Triclinic AlIn4P4Sb from first principles

AlIn4P4Sb was built from In5As4Sb (I-4; itself made from InAs by substitution) by replacing As by P, then replacing 20% of the In by Al in an ordered pattern.

How was it computed?
Structure relaxed by HSE06 in our DFT code. Also run on that structure: G0W0@PBE (ABINIT).

Computing times, on virtual CPUs of a shared AMD EPYC server
Method | k-points | One run
HSE06 (our DFT code) | 3×3×3 | 2.2 min on 1 CPU
r2SCAN (our DFT code) | 5×5×5 | 2.8 min on 1 CPU
SCAN (GPAW) | 5×5×5 | not given
HISS (our DFT code) | 3×3×3 | 2.1 min on 1 CPU
G0W0@PBE (ABINIT) | 2×2×2 | not given
evGW0@r2SCAN (VASP) | 3×3×3 | not given
One run is the wall time to compute the 10-atom cell from scratch, at fixed geometry with those k-points, plus any analysis of its bands, orbitals and charges, which differs between methods. Semilocal runs correct the energies, forces and stresses of HSE06 (our DFT code) and HISS (our DFT code) for a coarse k-mesh, and a single run's time leaves them out.

The G0W0@PBE gap is rough, as its k-mesh is coarse. Spin-orbit coupling is left out of the properties listed below, though the crystal holds Sb. The formation energy's elemental references include orthorhombic P. The HSE06 k-mesh is coarse, which can put its gap about 0.05 eV off.

Where are the atoms?
data_AlIn4P4Sb
_symmetry_space_group_name_H-M 'P1'
_symmetry_Int_Tables_number 1
_cell_length_a 5.946
_cell_length_b 7.241
_cell_length_c 7.268
_cell_angle_alpha 80.38
_cell_angle_beta 66.16
_cell_angle_gamma 65.95
loop_
_atom_site_label
_atom_site_fract_x
_atom_site_fract_y
_atom_site_fract_z
P1 0.3411 0.7033 0.0817
P2 0.1571 0.3107 0.9017
P3 0.5574 0.0942 0.2945
P4 0.9653 0.8897 0.7096
Al1 0.2643 0.6065 0.8212
In1 0.6909 0.3992 0.1774
In2 0.1275 0.1848 0.6064
In3 0.504 0.9985 0.9951
In4 0.9174 0.8111 0.3976
Sb1 0.725 0.5019 0.5148

What does the calculation predict?
Band gap (eV): HSE06 gives 1.49, G0W0@PBE gives 1.30
Formation energy (eV/atom): HSE06 gives −0.355
Volume per atom (Å³): HSE06 gives 26.13

In HSE06 the gap is direct. The self-consistent evGW0@r2SCAN in the program VASP gives a band gap of 1.57 eV. Local-orbital rev-vdW-DF2 in the program CP2K disagrees on the band gap, giving 0.63 eV. PBEsol in our DFT code disagrees on the band gap, giving 0.70 eV. The tight-binding model GFN1-xTB has no result, as it failed a test of convergence.

What is known of its stability?
At 0 K, HSE06 finds no imaginary vibration at the zone centre.